Relaxed structures: Hf3TiPd2

Biaxial strain was applied to Hf3TiPd2 in the (001) plane. Positive strain is tensile. The atoms and the rest of the lattice relaxed, so that the only stress is the imposed one.

Hf3TiPd2 (P4mm), relaxed in LDA (VASP):
{"group": "P4mm", "cell": {"a": 3.195, "c": 10.266}, "sites": [["Hf", "1a", 0, 0, 0.0011], ["Hf", "1a", 0, 0, 0.3278], ["Hf", "1b", 0.5, 0.5, 0.519], ["Pd", "1a", 0, 0, 0.6835], ["Pd", "1b", 0.5, 0.5, 0.1628], ["Ti", "1b", 0.5, 0.5, 0.8289]]}

Hf3TiPd2 (P4mm), relaxed in TM (VASP):
{"group": "P4mm", "cell": {"a": 3.22, "c": 10.503}, "sites": [["Hf", "1a", 0, 0, 0.0018], ["Hf", "1a", 0, 0, 0.3281], ["Hf", "1b", 0.5, 0.5, 0.5184], ["Pd", "1a", 0, 0, 0.6825], ["Pd", "1b", 0.5, 0.5, 0.1631], ["Ti", "1b", 0.5, 0.5, 0.829]]}

Hf3TiPd2 (P4mm), relaxed in HSE06 (our DFT code):
{"group": "P4mm", "cell": {"a": 3.21, "c": 10.837}, "sites": [["Hf", "1a", 0, 0, 0.3294], ["Hf", "1a", 0, 0, 0.9991], ["Hf", "1b", 0.5, 0.5, 0.5193], ["Pd", "1a", 0, 0, 0.6845], ["Pd", "1b", 0.5, 0.5, 0.162], ["Ti", "1b", 0.5, 0.5, 0.8286]]}

Hf3TiPd2 (P4mm), relaxed in HSE12s (our DFT code):
{"group": "P4mm", "cell": {"a": 3.197, "c": 10.954}, "sites": [["Hf", "1a", 0, 0, 0.3301], ["Hf", "1a", 0, 0, 0.9983], ["Hf", "1b", 0.5, 0.5, 0.5201], ["Pd", "1a", 0, 0, 0.6849], ["Pd", "1b", 0.5, 0.5, 0.1618], ["Ti", "1b", 0.5, 0.5, 0.8275]]}

Hf3TiPd2 (P4mm), -0.8% biaxial strain in the (001) plane, relaxed in r2SCAN (our DFT code):
{"group": "P4mm", "cell": {"a": 3.197, "c": 10.802}, "sites": [["Hf", "1a", 0, 0, 0.0002], ["Hf", "1a", 0, 0, 0.3286], ["Hf", "1b", 0.5, 0.5, 0.5191], ["Pd", "1a", 0, 0, 0.6843], ["Pd", "1b", 0.5, 0.5, 0.1624], ["Ti", "1b", 0.5, 0.5, 0.8283]]}

Hf3TiPd2 (P4mm), -0.8% biaxial strain in the (001) plane, relaxed in PBEsol (our DFT code):
{"group": "P4mm", "cell": {"a": 3.189, "c": 10.599}, "sites": [["Hf", "1a", 0, 0, 0.0003], ["Hf", "1a", 0, 0, 0.3281], ["Hf", "1b", 0.5, 0.5, 0.5191], ["Pd", "1a", 0, 0, 0.6846], ["Pd", "1b", 0.5, 0.5, 0.1624], ["Ti", "1b", 0.5, 0.5, 0.8283]]}

Hf3TiPd2 (P4mm), -0.8% biaxial strain in the (001) plane, relaxed in LDA (VASP):
{"group": "P4mm", "cell": {"a": 3.169, "c": 10.398}, "sites": [["Hf", "1a", 0, 0, 0.0006], ["Hf", "1a", 0, 0, 0.328], ["Hf", "1b", 0.5, 0.5, 0.5192], ["Pd", "1a", 0, 0, 0.684], ["Pd", "1b", 0.5, 0.5, 0.1626], ["Ti", "1b", 0.5, 0.5, 0.8285]]}

Hf3TiPd2 (P4mm), -0.8% biaxial strain in the (001) plane, relaxed in TM (VASP):
{"group": "P4mm", "cell": {"a": 3.194, "c": 10.647}, "sites": [["Hf", "1a", 0, 0, 0.0013], ["Hf", "1a", 0, 0, 0.3284], ["Hf", "1b", 0.5, 0.5, 0.5186], ["Pd", "1a", 0, 0, 0.6829], ["Pd", "1b", 0.5, 0.5, 0.163], ["Ti", "1b", 0.5, 0.5, 0.8288]]}

Hf3TiPd2 (P4mm), -0.8% biaxial strain in the (001) plane, relaxed in HSE06 (our DFT code):
{"group": "P4mm", "cell": {"a": 3.185, "c": 10.991}, "sites": [["Hf", "1a", 0, 0, 0.3305], ["Hf", "1a", 0, 0, 0.9981], ["Hf", "1b", 0.5, 0.5, 0.5203], ["Pd", "1a", 0, 0, 0.6846], ["Pd", "1b", 0.5, 0.5, 0.1618], ["Ti", "1b", 0.5, 0.5, 0.8276]]}

Hf3TiPd2 (P4mm), -0.8% biaxial strain in the (001) plane, relaxed in HSE12s (our DFT code):
{"group": "P4mm", "cell": {"a": 3.172, "c": 11.066}, "sites": [["Hf", "1a", 0, 0, 0.3303], ["Hf", "1a", 0, 0, 0.998], ["Hf", "1b", 0.5, 0.5, 0.5202], ["Pd", "1a", 0, 0, 0.685], ["Pd", "1b", 0.5, 0.5, 0.1622], ["Ti", "1b", 0.5, 0.5, 0.8272]]}

Hf3TiPd2 (P4mm), -1.6% biaxial strain in the (001) plane, relaxed in r2SCAN (our DFT code):
{"group": "P4mm", "cell": {"a": 3.171, "c": 10.954}, "sites": [["Hf", "1a", 0, 0, 0.3291], ["Hf", "1a", 0, 0, 0.9996], ["Hf", "1b", 0.5, 0.5, 0.5195], ["Pd", "1a", 0, 0, 0.6846], ["Pd", "1b", 0.5, 0.5, 0.1624], ["Ti", "1b", 0.5, 0.5, 0.8278]]}

Hf3TiPd2 (P4mm), -1.6% biaxial strain in the (001) plane, relaxed in PBEsol (our DFT code):
{"group": "P4mm", "cell": {"a": 3.163, "c": 10.742}, "sites": [["Hf", "1a", 0, 0, 0.3284], ["Hf", "1a", 0, 0, 0.9998], ["Hf", "1b", 0.5, 0.5, 0.5193], ["Pd", "1a", 0, 0, 0.685], ["Pd", "1b", 0.5, 0.5, 0.1625], ["Ti", "1b", 0.5, 0.5, 0.8279]]}

Hf3TiPd2 (P4mm), -1.6% biaxial strain in the (001) plane, relaxed in LDA (VASP):
{"group": "P4mm", "cell": {"a": 3.144, "c": 10.544}, "sites": [["Hf", "1a", 0, 0, 0], ["Hf", "1a", 0, 0, 0.3282], ["Hf", "1b", 0.5, 0.5, 0.5194], ["Pd", "1a", 0, 0, 0.6845], ["Pd", "1b", 0.5, 0.5, 0.1625], ["Ti", "1b", 0.5, 0.5, 0.8282]]}

Hf3TiPd2 (P4mm), -1.6% biaxial strain in the (001) plane, relaxed in TM (VASP):
{"group": "P4mm", "cell": {"a": 3.168, "c": 10.791}, "sites": [["Hf", "1a", 0, 0, 0.0008], ["Hf", "1a", 0, 0, 0.3288], ["Hf", "1b", 0.5, 0.5, 0.5188], ["Pd", "1a", 0, 0, 0.6832], ["Pd", "1b", 0.5, 0.5, 0.1631], ["Ti", "1b", 0.5, 0.5, 0.8282]]}

Hf3TiPd2 (P4mm), -1.6% biaxial strain in the (001) plane, relaxed in HSE06 (our DFT code):
{"group": "P4mm", "cell": {"a": 3.16, "c": 11.098}, "sites": [["Hf", "1a", 0, 0, 0.3305], ["Hf", "1a", 0, 0, 0.9979], ["Hf", "1b", 0.5, 0.5, 0.5201], ["Pd", "1a", 0, 0, 0.6848], ["Pd", "1b", 0.5, 0.5, 0.1622], ["Ti", "1b", 0.5, 0.5, 0.8274]]}

Hf3TiPd2 (P4mm), -1.6% biaxial strain in the (001) plane, relaxed in HSE12s (our DFT code):
{"group": "P4mm", "cell": {"a": 3.146, "c": 11.177}, "sites": [["Hf", "1a", 0, 0, 0.3301], ["Hf", "1a", 0, 0, 0.9979], ["Hf", "1b", 0.5, 0.5, 0.5198], ["Pd", "1a", 0, 0, 0.6853], ["Pd", "1b", 0.5, 0.5, 0.1627], ["Ti", "1b", 0.5, 0.5, 0.8271]]}

Hf3TiPd2 (P4mm), -2.4% biaxial strain in the (001) plane, relaxed in r2SCAN (our DFT code):
{"group": "P4mm", "cell": {"a": 3.145, "c": 11.101}, "sites": [["Hf", "1a", 0, 0, 0.3295], ["Hf", "1a", 0, 0, 0.999], ["Hf", "1b", 0.5, 0.5, 0.5196], ["Pd", "1a", 0, 0, 0.6848], ["Pd", "1b", 0.5, 0.5, 0.1627], ["Ti", "1b", 0.5, 0.5, 0.8273]]}

Hf3TiPd2 (P4mm), -2.4% biaxial strain in the (001) plane, relaxed in PBEsol (our DFT code):
{"group": "P4mm", "cell": {"a": 3.137, "c": 10.893}, "sites": [["Hf", "1a", 0, 0, 0.329], ["Hf", "1a", 0, 0, 0.9991], ["Hf", "1b", 0.5, 0.5, 0.5195], ["Pd", "1a", 0, 0, 0.6853], ["Pd", "1b", 0.5, 0.5, 0.1625], ["Ti", "1b", 0.5, 0.5, 0.8274]]}

Hf3TiPd2 (P4mm), -2.4% biaxial strain in the (001) plane, relaxed in LDA (VASP):
{"group": "P4mm", "cell": {"a": 3.118, "c": 10.693}, "sites": [["Hf", "1a", 0, 0, 0.3287], ["Hf", "1a", 0, 0, 0.9994], ["Hf", "1b", 0.5, 0.5, 0.5196], ["Pd", "1a", 0, 0, 0.6849], ["Pd", "1b", 0.5, 0.5, 0.1625], ["Ti", "1b", 0.5, 0.5, 0.8277]]}

Hf3TiPd2 (P4mm), -2.4% biaxial strain in the (001) plane, relaxed in TM (VASP):
{"group": "P4mm", "cell": {"a": 3.143, "c": 10.946}, "sites": [["Hf", "1a", 0, 0, 0.0001], ["Hf", "1a", 0, 0, 0.3293], ["Hf", "1b", 0.5, 0.5, 0.5191], ["Pd", "1a", 0, 0, 0.6834], ["Pd", "1b", 0.5, 0.5, 0.1632], ["Ti", "1b", 0.5, 0.5, 0.8278]]}

Hf3TiPd2 (P4mm), -2.4% biaxial strain in the (001) plane, relaxed in HSE06 (our DFT code):
{"group": "P4mm", "cell": {"a": 3.134, "c": 11.217}, "sites": [["Hf", "1a", 0, 0, 0.3302], ["Hf", "1a", 0, 0, 0.9979], ["Hf", "1b", 0.5, 0.5, 0.5196], ["Pd", "1a", 0, 0, 0.685], ["Pd", "1b", 0.5, 0.5, 0.1628], ["Ti", "1b", 0.5, 0.5, 0.8274]]}

Hf3TiPd2 (P4mm), -2.4% biaxial strain in the (001) plane, relaxed in HSE12s (our DFT code):
{"group": "P4mm", "cell": {"a": 3.121, "c": 11.31}, "sites": [["Hf", "1a", 0, 0, 0.3296], ["Hf", "1a", 0, 0, 0.998], ["Hf", "1b", 0.5, 0.5, 0.519], ["Pd", "1a", 0, 0, 0.6858], ["Pd", "1b", 0.5, 0.5, 0.1632], ["Ti", "1b", 0.5, 0.5, 0.8274]]}

Hf3TiPd2 (P4mm), -2.4% biaxial strain in the (001) plane, other dimensions held, relaxed in r2SCAN (our DFT code):
{"group": "P4mm", "cell": {"a": 3.145, "c": 10.663}, "sites": [["Hf", "1a", 0, 0, 0.3286], ["Hf", "1a", 0, 0, 0.9998], ["Hf", "1b", 0.5, 0.5, 0.519], ["Pd", "1a", 0, 0, 0.6846], ["Pd", "1b", 0.5, 0.5, 0.1626], ["Ti", "1b", 0.5, 0.5, 0.8283]]}

Hf3TiPd2 (P4mm), -2.4% biaxial strain in the (001) plane, other dimensions held, relaxed in PBEsol (our DFT code):
{"group": "P4mm", "cell": {"a": 3.137, "c": 10.46}, "sites": [["Hf", "1a", 0, 0, 0.3283], ["Hf", "1a", 0, 0, 0.9998], ["Hf", "1b", 0.5, 0.5, 0.519], ["Pd", "1a", 0, 0, 0.685], ["Pd", "1b", 0.5, 0.5, 0.1626], ["Ti", "1b", 0.5, 0.5, 0.8283]]}

Hf3TiPd2 (P4mm), -2.4% biaxial strain in the (001) plane, other dimensions held, relaxed in LDA (VASP):
{"group": "P4mm", "cell": {"a": 3.118, "c": 10.266}, "sites": [["Hf", "1a", 0, 0, 0], ["Hf", "1a", 0, 0, 0.3282], ["Hf", "1b", 0.5, 0.5, 0.5189], ["Pd", "1a", 0, 0, 0.6843], ["Pd", "1b", 0.5, 0.5, 0.1627], ["Ti", "1b", 0.5, 0.5, 0.8287]]}

Hf3TiPd2 (P4mm), -2.4% biaxial strain in the (001) plane, other dimensions held, relaxed in TM (VASP):
{"group": "P4mm", "cell": {"a": 3.143, "c": 10.505}, "sites": [["Hf", "1a", 0, 0, 0.0007], ["Hf", "1a", 0, 0, 0.3286], ["Hf", "1b", 0.5, 0.5, 0.5185], ["Pd", "1a", 0, 0, 0.6833], ["Pd", "1b", 0.5, 0.5, 0.1632], ["Ti", "1b", 0.5, 0.5, 0.8287]]}

Hf3TiPd2 (P4mm), -2.4% biaxial strain in the (001) plane, other dimensions held, relaxed in HSE06 (our DFT code):
{"group": "P4mm", "cell": {"a": 3.134, "c": 10.831}, "sites": [["Hf", "1a", 0, 0, 0.3303], ["Hf", "1a", 0, 0, 0.998], ["Hf", "1b", 0.5, 0.5, 0.5201], ["Pd", "1a", 0, 0, 0.6848], ["Pd", "1b", 0.5, 0.5, 0.1622], ["Ti", "1b", 0.5, 0.5, 0.8275]]}

Hf3TiPd2 (P4mm), -2.4% biaxial strain in the (001) plane, other dimensions held, relaxed in HSE12s (our DFT code):
{"group": "P4mm", "cell": {"a": 3.121, "c": 10.956}, "sites": [["Hf", "1a", 0, 0, 0.3302], ["Hf", "1a", 0, 0, 0.9979], ["Hf", "1b", 0.5, 0.5, 0.5202], ["Pd", "1a", 0, 0, 0.6852], ["Pd", "1b", 0.5, 0.5, 0.1625], ["Ti", "1b", 0.5, 0.5, 0.827]]}
